ZnInGe (F-43m)

This crystal was built from LiInGe (F-43m) by replacing Li by Zn.

How was it computed?
GPAW relaxed the cell in PBEsol, with GPAW's PBE PAW data sets, plane waves to 550 eV, Gaussian smearing of 0.1 eV. A copy was also relaxed with the machine-learned potential PET-OMAD-S.

Computing times, on virtual CPUs of a shared server
Method | k-points | One run
PBEsol (GPAW) | 10×10×10 | 27 s on 2 CPUs
r2SCAN (VASP) | 10×10×10 | not given
PET-OMAD-S | n/a | under 1 s on 1 CPU
One run is the wall time to compute the 3-atom cell from scratch, at fixed geometry with those k-points, plus any analysis of its bands, orbitals and charges, which differs between methods.

A machine-learned potential finds that this structure, once disturbed, distorts and gains at least 6 meV per atom. The plasma energy is the unscreened one, from the bands' slopes on the Fermi surface, which was sampled on a fine grid of its own, and not on the k-mesh. It is not the plasmon's energy, which is shifted by transitions between bands. Among metals that have been measured, Drude fits to optical data mostly come within 10% of such values for simple and noble metals. They are up to about 40% lower for transition metals and their compounds, and lower still for strongly correlated ones. The product ρλ of resistivity and mean free path follows from the Fermi surface alone, which was sampled on a fine grid of its own, and not on the k-mesh. It assumes one mean free path λ for all electrons, and gives neither ρ nor λ by itself. The smaller it is, the less resistivity a thin film's or wire's surfaces add. As a guide to real films it is rough: among metals that have been measured, fits to resistivity against thickness match it for some, and are larger for most, at times tenfold.

Where are the atoms?
Cubic, F-43m (No. 216), with a = 6.400 Å
Zn 4a (0, 0, 0)
Ge 4c (1/4, 1/4, 1/4)
In 4b (0, 0, 1/2)

What does the calculation predict?
Method | Formation energy (eV/atom) | Volume per atom (Å³) | Drude plasma energy (mean over directions), in eV | Resistivity times mean free path, ρλ (mean over directions), in 10⁻¹⁶ Ω m²
PBEsol | 0.190 | 21.84 | 7.85 | 8.63
PET-OMAD-S | 0.180 | 22.11 | n/a | n/a

It has no band gap in PBEsol.

What is known of its stability?
At 0 K, PBEsol finds it unstable against strain. In PBEsol it is unstable against its elements.